Relaxed structures: Rh2Au

In Rh2Au, every Rh atom was replaced by Ni or Ag. Each began in the structure of Rh2Au, and the atoms and the lattice relaxed within its symmetry.

Rh2Au (P-3m1), relaxed in r2SCAN (VASP):
{"group": "P-3m1", "cell": {"a": 2.766, "c": 6.815}, "sites": [["Au", "1a", 0, 0, 0], ["Rh", "2d", "1/3", "2/3", 0.3473]]}

Rh2Au (P-3m1), relaxed in r2SCAN-L (VASP):
{"group": "P-3m1", "cell": {"a": 2.786, "c": 6.865}, "sites": [["Au", "1a", 0, 0, 0], ["Rh", "2d", "1/3", "2/3", 0.3472]]}

Rh2Au (P-3m1), relaxed in LDA (SIESTA):
{"group": "P-3m1", "cell": {"a": 2.733, "c": 6.729}, "sites": [["Au", "1a", 0, 0, 0], ["Rh", "2d", "1/3", "2/3", 0.3467]]}

Ni2Au (P-3m1), spin-polarized, relaxed in r2SCAN (VASP):
{"group": "P-3m1", "cell": {"a": 2.708, "c": 6.267}, "sites": [["Au", "1a", 0, 0, 0], ["Ni", "2d", "1/3", "2/3", 0.3556]]}

Ni2Au (P-3m1), spin-polarized, relaxed in r2SCAN-L (VASP):
{"group": "P-3m1", "cell": {"a": 2.729, "c": 6.288}, "sites": [["Au", "1a", 0, 0, 0], ["Ni", "2d", "1/3", "2/3", 0.3558]]}

Ni2Au (P-3m1), spin-polarized, relaxed in LDA (SIESTA):
{"group": "P-3m1", "cell": {"a": 2.674, "c": 6.133}, "sites": [["Au", "1a", 0, 0, 0], ["Ni", "2d", "1/3", "2/3", 0.3542]]}

Ag2Au (P-3m1), relaxed in r2SCAN (VASP):
{"group": "P-3m1", "cell": {"a": 2.913, "c": 7.097}, "sites": [["Ag", "2d", "1/3", "2/3", 0.3355], ["Au", "1a", 0, 0, 0]]}

Ag2Au (P-3m1), relaxed in r2SCAN-L (VASP):
{"group": "P-3m1", "cell": {"a": 2.939, "c": 7.148}, "sites": [["Ag", "2d", "1/3", "2/3", 0.3357], ["Au", "1a", 0, 0, 0]]}

Ag2Au (P-3m1), relaxed in LDA (SIESTA):
{"group": "P-3m1", "cell": {"a": 2.856, "c": 6.943}, "sites": [["Ag", "2d", "1/3", "2/3", 0.3358], ["Au", "1a", 0, 0, 0]]}

Ni2Au (P-3m1), held on the lattice of Rh2Au, spin-polarized, relaxed in r2SCAN (VASP):
{"group": "P-3m1", "cell": {"a": 2.766, "c": 6.815}, "sites": [["Au", "1a", 0, 0, 0], ["Ni", "2d", "1/3", "2/3", 0.3622]]}

Ni2Au (P-3m1), held on the lattice of Rh2Au, spin-polarized, relaxed in PBEsol (VASP):
{"group": "P-3m1", "cell": {"a": 2.744, "c": 6.754}, "sites": [["Au", "1a", 0, 0, 0], ["Ni", "2d", "1/3", "2/3", 0.3592]]}

Ni2Au (P-3m1), held on the lattice of Rh2Au, spin-polarized, relaxed in r2SCAN-L (VASP):
{"group": "P-3m1", "cell": {"a": 2.786, "c": 6.865}, "sites": [["Au", "1a", 0, 0, 0], ["Ni", "2d", "1/3", "2/3", 0.3634]]}

Ni2Au (P-3m1), held on the lattice of Rh2Au, spin-polarized, relaxed in LDA (SIESTA):
{"group": "P-3m1", "cell": {"a": 2.733, "c": 6.729}, "sites": [["Au", "1a", 0, 0, 0], ["Ni", "2d", "1/3", "2/3", 0.3593]]}
